NbPtGa (P-62m)

This crystal was derived from ZrPtIn (P-62m) by replacing Zr by Nb, then replacing In by Ga.

Method
r2SCAN: meta-GGA DFT (VASP), gave the structure
PBEsol: plane-wave DFT (VASP), relaxed for itself
PET-OMAD-S: machine-learned potential, relaxed for itself

Computing times, on virtual CPUs of a shared Intel Xeon server
Method | k-points | One run
r2SCAN (VASP) | 5×5×11 | 4 min on 1 CPU
PBEsol (VASP) | 5×5×11 | 1.9 min on 1 CPU
PET-OMAD-S | n/a | under 1 s on 1 CPU
One run is the wall time to compute the 9-atom cell from scratch, at fixed geometry with those k-points, plus any analysis of its bands, orbitals and charges, which differs between methods.

The density of states is a broadened average over interpolated bands, and can be 20% or more from the value at the Fermi level itself.

Structure
The crystal is hexagonal (P-62m). Its primitive cell in fractional coordinates:
a, b, c = 7.439, 7.439, 3.013 Å; α, β, γ = 90°, 90°, 120°
Nb 0 0.6296 0
Nb 0.6296 0 0
Nb 0.3704 0.3704 0
Ga 0 0.2879 0.5
Ga 0.2879 0 0.5
Ga 0.7121 0.7121 0.5
Pt 0 0 0
Pt 0.6667 0.3333 0.5
Pt 0.3333 0.6667 0.5

Properties
Property | r2SCAN | PBEsol | PET-OMAD-S
Formation energy (eV/atom) | −0.562 | −0.536 | −0.554
Volume per atom (Å³) | 16.04 | 15.67 | 15.63
Bulk modulus (GPa) | n/a | n/a | 190
Density of states at E_F (states/eV per atom) | 0.63 | 0.72 | n/a

It has no band gap in r2SCAN, and the states at the Fermi level are mainly Nb d and Pt d.

Stability
At 0 K, PET-OMAD-S finds no imaginary vibration in a supercell of 36 atoms.